Relaxed structures: PbGe2SnTe5

Biaxial strain was applied to PbGe2SnTe5 in the (0001) plane. Positive strain is tensile. The atoms and the rest of the lattice relaxed, so that the only stress is the imposed one.

PbGe2SnTe5 (P3m1), +1% biaxial strain in the (0001) plane, relaxed in rev-vdW-DF2 (VASP):
{"group": "P3m1", "cell": {"a": 4.317, "c": 17.002}, "sites": [["Ge", "1b", "1/3", "2/3", 0.8982], ["Ge", "1c", "2/3", "1/3", 0.1008], ["Pb", "1a", 0, 0, 0.329], ["Sn", "1a", 0, 0, 0.6819], ["Te", "1a", 0, 0, 0.9897], ["Te", "1b", "1/3", "2/3", 0.1883], ["Te", "1b", "1/3", "2/3", 0.5843], ["Te", "1c", "2/3", "1/3", 0.4322], ["Te", "1c", "2/3", "1/3", 0.7955]]}

PbGe2SnTe5 (P3m1), +2% biaxial strain in the (0001) plane, relaxed in rev-vdW-DF2 (VASP):
{"group": "P3m1", "cell": {"a": 4.359, "c": 16.773}, "sites": [["Ge", "1b", "1/3", "2/3", 0.898], ["Ge", "1c", "2/3", "1/3", 0.1008], ["Pb", "1a", 0, 0, 0.329], ["Sn", "1a", 0, 0, 0.6813], ["Te", "1a", 0, 0, 0.9898], ["Te", "1b", "1/3", "2/3", 0.1886], ["Te", "1b", "1/3", "2/3", 0.584], ["Te", "1c", "2/3", "1/3", 0.4325], ["Te", "1c", "2/3", "1/3", 0.7961]]}

PbGe2SnTe5 (P3m1), +3% biaxial strain in the (0001) plane, relaxed in rev-vdW-DF2 (VASP):
{"group": "P3m1", "cell": {"a": 4.402, "c": 16.523}, "sites": [["Ge", "1b", "1/3", "2/3", 0.8977], ["Ge", "1c", "2/3", "1/3", 0.101], ["Pb", "1a", 0, 0, 0.3289], ["Sn", "1a", 0, 0, 0.6805], ["Te", "1a", 0, 0, 0.99], ["Te", "1b", "1/3", "2/3", 0.1889], ["Te", "1b", "1/3", "2/3", 0.5835], ["Te", "1c", "2/3", "1/3", 0.4329], ["Te", "1c", "2/3", "1/3", 0.7966]]}

PbGe2SnTe5 (P3m1), +3% biaxial strain in the (0001) plane, other dimensions held, relaxed in rev-vdW-DF2 (VASP):
{"group": "P3m1", "cell": {"a": 4.402, "c": 17.215}, "sites": [["Ge", "1b", "1/3", "2/3", 0.8987], ["Ge", "1c", "2/3", "1/3", 0.1012], ["Pb", "1a", 0, 0, 0.3304], ["Sn", "1a", 0, 0, 0.6841], ["Te", "1a", 0, 0, 0.9866], ["Te", "1b", "1/3", "2/3", 0.1853], ["Te", "1b", "1/3", "2/3", 0.589], ["Te", "1c", "2/3", "1/3", 0.4299], ["Te", "1c", "2/3", "1/3", 0.795]]}
